Computed properties of CaZrCSe (P3m1)

This crystal was built from MgZrCSe (P3m1; itself made from InN by substitution) by replacing Mg by Ca.

Structure relaxed by PBE in the program VASP. Also run on that structure: the hybrid HSE06@PBE (GPAW). Relaxed separately: r2SCAN+SOC (our DFT code).

Computing times, on virtual CPUs of a shared Intel Xeon (Granite Rapids) server
Method | k-points | One run
PBE (VASP) | 9×9×5 | not given
r2SCAN+SOC (our DFT code) | 9×9×5 | 2.2 min on 2 CPUs
HSE06@PBE (GPAW) | 5×5×3 | not given
One run is the wall time to compute the 4-atom cell from scratch, at fixed geometry with those k-points, plus any analysis of its bands, orbitals and charges, which differs between methods.

The formation energy's elemental references include diamond-cubic C.

The crystal is trigonal, P3m1 (No. 156), with a = 4.261 Å, c = 6.741 Å. Its sites are C 1a (0, 0, 0.346); Ca 1b (1/3, 2/3, 0.448); Se 1b (1/3, 2/3, 0.905); Zr 1a (0, 0, 0.060). Ca has 3 C at 2.55 and 1 Se at 3.08 Å; Zr has 1 C at 1.93 and 3 Se at 2.67 Å.

Property | Method and value
Band gap (eV) | PBE gives 1.08, HSE06@PBE gives 2.05, r2SCAN+SOC gives 1.22
Formation energy (eV/atom) | PBE gives −0.486, r2SCAN+SOC gives −0.658
Volume per atom (Å³) | PBE gives 26.50, r2SCAN+SOC gives 26.26
Highest TO phonon at Γ (cm⁻¹) | PBE gives 784

In PBE the gap is nearly direct; the valence edge is mainly C p and Zr d; the conduction edge is mainly Zr d. The machine-learned potential PET-OMAD-S+D3(BJ) has no result, as it relaxes the crystal to another structure.

At 0 K, PBE finds no imaginary vibration at the zone centre.